Computed properties of Ti2TaCo3 (P4/mmm)

Ti2TaCo3 was modelled from Ti2TaRu3 (P4/mmm; itself made from TiRu by substitution) by replacing Ru by Co.

Method
The geometry is from LDA (VASP, 450 eV cutoff) under symmetry constraints. Values from the machine-learned potential SevenNet-l3i5 follow a separate relaxation.

Computing times, on virtual CPUs of a shared server
Method | k-points | One run
LDA (VASP) | 12×12×4 | 4.2 min on 1 CPU
SevenNet-l3i5 | n/a | under 1 s on 1 CPU
One run is the wall time to compute the 6-atom cell from scratch, at fixed geometry with those k-points, plus any analysis of its bands, orbitals and charges, which differs between methods.

The density of states is a broadened average over interpolated bands, and can be 20% or more from the value at the Fermi level itself. The properties listed below are for a state with no moment on Co.

Structure
{"space_group": "P4/mmm (No. 123)", "abc_angstrom": [2.853, 2.853, 9.238], "angles": [90, 90, 90], "sites": [["Ti", "2g", 0, 0, 0.3387], ["Co", "2h", 0.5, 0.5, 0.1947], ["Co", "1d", 0.5, 0.5, 0.5], ["Ta", "1a", 0, 0, 0]]}

Properties
Method | Formation energy (eV/atom) | Volume per atom (Å³) | Bulk modulus (GPa) | Density of states at E_F (states/eV per atom)
LDA | −0.390 | 12.54 | n/a | 0.90
SevenNet-l3i5 | −0.322 | 13.47 | 166 | n/a

It has no band gap in LDA.

Stability
At 0 K, SevenNet-l3i5 finds it unstable, with imaginary vibration at the zone centre (down to 29i cm⁻¹).